Computed properties of CuPdAu7 (P-31c)

This crystal was derived from Pd2Au7 (P-31m) by replacing 50% of the Pd by Cu in an ordered pattern, then rearranging the Cu and Pd atoms into a pattern of space group P-31c.

The geometry is from r2SCAN (VASP, 500 eV cutoff) under symmetry constraints. Values from the machine-learned potential PET-OMAD-S follow a separate relaxation.

Computing times, on virtual CPUs of a shared Intel Xeon server
Method | k-points | One run
r2SCAN (VASP) | 7×7×2 | not given
r2SCAN (GPAW) | 7×7×2 | 4.9 min on 8 CPUs
TM (VASP) | 7×7×2 | not given
PET-OMAD-S | n/a | under 1 s on 1 CPU
One run is the wall time to compute the 18-atom cell from scratch, at fixed geometry with those k-points, plus any analysis of its bands, orbitals and charges, which differs between methods.

The density of states is a broadened average over interpolated bands, and can be 20% or more from the value at the Fermi level itself.

The crystal is trigonal (P-31c). Its primitive cell in extended XYZ format, in Å:
18
Lattice="4.9947 0 0 -2.4973 4.3255 0 0 0 13.9048" pbc="T T T"
Cu 0 2.884 0
Cu 2.497 1.442 6.952
Pd 0 2.884 6.952
Pd 2.497 1.442 0
Au 0 0 0
Au 0 0 6.952
Au -0.812 4.31 2.266
Au 1.685 0.015 9.218
Au 3.31 0.015 4.687
Au 0.812 4.31 11.639
Au -0.829 1.467 2.266
Au 4.139 1.452 9.218
Au 3.327 2.859 4.687
Au -1.642 2.874 11.639
Au 1.642 2.874 2.266
Au 1.668 2.859 9.218
Au 0.856 1.452 4.687
Au 0.829 1.467 11.639

Method | Formation energy (eV/atom) | Volume per atom (Å³) | Bulk modulus (GPa) | Density of states within 0.4 eV of E_F (states/eV per atom)
r2SCAN | −0.039 | 16.69 | n/a | 0.31
PET-OMAD-S | −0.033 | 16.12 | 166 | n/a

It has no band gap in r2SCAN.

At 0 K, PET-OMAD-S finds no imaginary vibration in a supercell of 72 atoms. In r2SCAN another ordering, of space group P312, lies 2 meV/atom lower.